Relaxed structures: LaBiO2Cl2

In LaBiO2Cl2, every Cl atom was replaced by Br or I. Each began in the structure of LaBiO2Cl2, and the atoms and the lattice relaxed within its symmetry.

LaBiO2Cl2 (P4mm), relaxed in PBEsol (VASP):
{"group": "P4mm", "cell": {"a": 3.985, "c": 7.021}, "sites": [["Bi", "1b", 0.5, 0.5, 0.3514], ["Cl", "1a", 0, 0, 0.5607], ["Cl", "1b", 0.5, 0.5, 0.8328], ["La", "1a", 0, 0, 0.9992], ["O", "2c", 0, 0.5, 0.1868]]}

LaBiO2Cl2 (P4mm), relaxed in SCAN (VASP):
{"group": "P4mm", "cell": {"a": 4.013, "c": 7.105}, "sites": [["Bi", "1b", 0.5, 0.5, 0.3489], ["Cl", "1a", 0, 0, 0.5598], ["Cl", "1b", 0.5, 0.5, 0.834], ["La", "1a", 0, 0, 0.0011], ["O", "2c", 0, 0.5, 0.187]]}

LaBiO2Cl2 (P4mm), relaxed in r2SCAN-L (VASP):
{"group": "P4mm", "cell": {"a": 4.016, "c": 7.106}, "sites": [["Bi", "1b", 0.5, 0.5, 0.3482], ["Cl", "1a", 0, 0, 0.562], ["Cl", "1b", 0.5, 0.5, 0.8353], ["La", "1a", 0, 0, 0.9986], ["O", "2c", 0, 0.5, 0.1868]]}

LaBiO2Cl2 (P4mm), relaxed in HSE06 (VASP):
{"group": "P4mm", "cell": {"a": 4.005, "c": 7.154}, "sites": [["Bi", "1b", 0.5, 0.5, 0.3446], ["Cl", "1a", 0, 0, 0.5611], ["Cl", "1b", 0.5, 0.5, 0.8372], ["La", "1a", 0, 0, 0.001], ["O", "2c", 0, 0.5, 0.1868]]}

LaBiO2Br2 (P4mm), relaxed in SCAN (VASP):
{"group": "P4mm", "cell": {"a": 4.032, "c": 7.934}, "sites": [["Bi", "1b", 0.5, 0.5, 0.3361], ["Br", "1a", 0, 0, 0.5394], ["Br", "1b", 0.5, 0.5, 0.8402], ["La", "1a", 0, 0, 0.0269], ["O", "2c", 0, 0.5, 0.1876]]}

LaBiO2Br2 (P4mm), relaxed in HSE06 (VASP):
{"group": "P4mm", "cell": {"a": 4.0, "c": 8.494}, "sites": [["Bi", "1b", 0.5, 0.5, 0.328], ["Br", "1a", 0, 0, 0.5191], ["Br", "1b", 0.5, 0.5, 0.8546], ["La", "1a", 0, 0, 0.0391], ["O", "2c", 0, 0.5, 0.1885]]}

LaBiO2I2 (P4mm), relaxed in r2SCAN (VASP):
{"group": "P4mm", "cell": {"a": 4.093, "c": 9.505}, "sites": [["Bi", "1b", 0.5, 0.5, 0.3125], ["I", "1a", 0, 0, 0.5082], ["I", "1b", 0.5, 0.5, 0.8604], ["La", "1a", 0, 0, 0.06], ["O", "2c", 0, 0.5, 0.1883]]}

LaBiO2I2 (P4mm), relaxed in PBEsol (VASP):
{"group": "P4mm", "cell": {"a": 4.052, "c": 9.201}, "sites": [["Bi", "1b", 0.5, 0.5, 0.3172], ["I", "1a", 0, 0, 0.5149], ["I", "1b", 0.5, 0.5, 0.8541], ["La", "1a", 0, 0, 0.0558], ["O", "2c", 0, 0.5, 0.1878]]}

LaBiO2I2 (P4mm), relaxed in SCAN (VASP):
{"group": "P4mm", "cell": {"a": 4.087, "c": 9.404}, "sites": [["Bi", "1b", 0.5, 0.5, 0.3144], ["I", "1a", 0, 0, 0.5109], ["I", "1b", 0.5, 0.5, 0.857], ["La", "1a", 0, 0, 0.0593], ["O", "2c", 0, 0.5, 0.1881]]}

LaBiO2I2 (P4mm), relaxed in r2SCAN-L (VASP):
{"group": "P4mm", "cell": {"a": 4.093, "c": 9.428}, "sites": [["Bi", "1b", 0.5, 0.5, 0.3136], ["I", "1a", 0, 0, 0.5111], ["I", "1b", 0.5, 0.5, 0.8591], ["La", "1a", 0, 0, 0.0581], ["O", "2c", 0, 0.5, 0.1879]]}

LaBiO2I2 (P4mm), relaxed in HSE06 (VASP):
{"group": "P4mm", "cell": {"a": 4.072, "c": 9.883}, "sites": [["Bi", "1b", 0.5, 0.5, 0.3075], ["I", "1a", 0, 0, 0.4953], ["I", "1b", 0.5, 0.5, 0.8722], ["La", "1a", 0, 0, 0.0656], ["O", "2c", 0, 0.5, 0.1885]]}

LaBiO2Br2 (P4mm), held on the lattice of LaBiO2Cl2, relaxed in r2SCAN (VASP):
{"group": "P4mm", "cell": {"a": 4.016, "c": 7.139}, "sites": [["Bi", "1b", 0.5, 0.5, 0.3475], ["Br", "1a", 0, 0, 0.5562], ["Br", "1b", 0.5, 0.5, 0.8264], ["La", "1a", 0, 0, 0.0101], ["O", "2c", 0, 0.5, 0.1888]]}

LaBiO2Br2 (P4mm), held on the lattice of LaBiO2Cl2, relaxed in PBEsol (VASP):
{"group": "P4mm", "cell": {"a": 3.985, "c": 7.021}, "sites": [["Bi", "1b", 0.5, 0.5, 0.3515], ["Br", "1a", 0, 0, 0.5574], ["Br", "1b", 0.5, 0.5, 0.8235], ["La", "1a", 0, 0, 0.0086], ["O", "2c", 0, 0.5, 0.1883]]}

LaBiO2Br2 (P4mm), held on the lattice of LaBiO2Cl2, relaxed in SCAN (VASP):
{"group": "P4mm", "cell": {"a": 4.013, "c": 7.107}, "sites": [["Bi", "1b", 0.5, 0.5, 0.3489], ["Br", "1a", 0, 0, 0.5556], ["Br", "1b", 0.5, 0.5, 0.8255], ["La", "1a", 0, 0, 0.0106], ["O", "2c", 0, 0.5, 0.1885]]}

LaBiO2Br2 (P4mm), held on the lattice of LaBiO2Cl2, relaxed in HSE06 (VASP):
{"group": "P4mm", "cell": {"a": 4.006, "c": 7.152}, "sites": [["Bi", "1b", 0.5, 0.5, 0.346], ["Br", "1a", 0, 0, 0.5569], ["Br", "1b", 0.5, 0.5, 0.8262], ["La", "1a", 0, 0, 0.0107], ["O", "2c", 0, 0.5, 0.1889]]}
